Relaxed structures: LiNbS2

In LiNbS2, every Li atom was replaced by Na or K. Each began in the structure of LiNbS2, and the atoms and the lattice relaxed within its symmetry.

LiNbS2 (P63/mmc), relaxed in rev-vdW-DF2 (CP2K):
{"group": "P6_3/mmc", "cell": {"a": 3.373, "c": 12.894}, "sites": [["Li", "2a", 0, 0, 0], ["Nb", "2b", 0, 0, 0.25], ["S", "4f", "1/3", "2/3", 0.127]]}

NaNbS2 (P63/mmc), relaxed in rev-vdW-DF2 (CP2K):
{"group": "P6_3/mmc", "cell": {"a": 3.421, "c": 14.254}, "sites": [["Na", "2a", 0, 0, 0], ["Nb", "2b", 0, 0, 0.25], ["S", "4f", "1/3", "2/3", 0.1403]]}

KNbS2 (P63/mmc), relaxed in PBEsol (VASP):
{"group": "P6_3/mmc", "cell": {"a": 3.419, "c": 15.43}, "sites": [["K", "2a", 0, 0, 0], ["Nb", "2b", 0, 0, 0.25], ["S", "4f", "1/3", "2/3", 0.1511]]}

KNbS2 (P63/mmc), relaxed in LDA (GPAW):
{"group": "P6_3/mmc", "cell": {"a": 3.383, "c": 15.222}, "sites": [["K", "2a", 0, 0, 0], ["Nb", "2b", 0, 0, 0.25], ["S", "4f", "1/3", "2/3", 0.1503]]}

KNbS2 (P63/mmc), relaxed in rev-vdW-DF2 (CP2K):
{"group": "P6_3/mmc", "cell": {"a": 3.463, "c": 15.505}, "sites": [["K", "2a", 0, 0, 0], ["Nb", "2b", 0, 0, 0.25], ["S", "4f", "1/3", "2/3", 0.1502]]}
